CrPt4 (I4/m)

This crystal was modelled from CrRh4 (I4/m) by replacing Rh by Pt.

How was it computed?
The geometry is from r2SCAN (VASP, 500 eV cutoff) under symmetry constraints. Single-point runs followed with PBEsol+SOC (VASP). Values from PBEsol (VASP) and the machine-learned potential MACE-MPA-0 follow a separate relaxation.

Computing times, on virtual CPUs of a shared Intel Xeon server
Method | k-points | One run
r2SCAN (VASP) | 11×11×11 | not given
r2SCAN (GPAW) | 11×11×11 | 8.6 min on 8 CPUs
PBEsol (VASP) | 11×11×11 | not given
PBEsol+SOC (VASP) | 11×11×11 | not given
revTPSS (VASP) | 11×11×11 | not given
MACE-MPA-0 | n/a | under 1 s on 1 CPU
PBEsol+DMFT (w2dynamics) | 12×12×12 | not given
One run is the wall time to compute the 5-atom cell from scratch, at fixed geometry with those k-points, plus any analysis of its bands, orbitals and charges, which differs between methods. DMFT's k-points and times are for primitive cells, which can have fewer atoms, and one run covers its bands and all the iterations of its loop.

r2SCAN tends to overstate a metal's moments. The density of states is a broadened average over interpolated bands, and can be 20% or more from the value at the Fermi level itself. Bulk CrPt4 was computed with parallel spins. At its relaxed geometry under PBEsol, one antiparallel start ends about 100 meV per magnetic atom lower, so the moment, gap and stability given are not the ground state's. That test may not hold for r2SCAN, which finds much larger moments.

Where are the atoms?
The crystal is tetragonal (I4/m). Its primitive cell in extended XYZ format, in Å:
5
Lattice="-3.0937 3.0937 -1.9674 3.0937 -3.0937 -1.9674 -3.0937 -3.0937 1.9674" pbc="T T T"
Cr 0 0 0
Pt -1.242 -2.465 0
Pt -1.851 -0.628 -1.967
Pt -3.722 -1.242 0
Pt 0.628 -1.851 -1.967

What does the calculation predict?
Property | r2SCAN | PBEsol | PBEsol+SOC | MACE-MPA-0
Formation energy (eV/atom) | −0.203 | −0.135 | n/a | −0.164
Spin moment per atom (μB) | 0.58 | 0.22 | 0.45 | n/a
Volume per atom (Å³) | 15.06 | 14.36 | n/a | 15.14
Bulk modulus (GPa) | n/a | n/a | n/a | 228
Density of states at E_F (states/eV per atom) | 1.32 | 1.28 | 1.40 | n/a

It has no band gap in r2SCAN, and the states at the Fermi level are mainly Pt d and Cr d. Dynamical mean-field theory (PBEsol+DMFT in w2dynamics; U = 4.5 eV and J = 0.7 eV on Cr d) describes the paramagnet at 600 K. Such results depend on U and J. The paramagnet is a bad metal, in which d electrons of Cr scatter too strongly to form quasiparticles, so it has no mass enhancement. It has unscreened d moments of up to 3.5 μB.

What is known of its stability?
At 0 K, MACE-MPA-0 finds no imaginary vibration in a supercell of 40 atoms.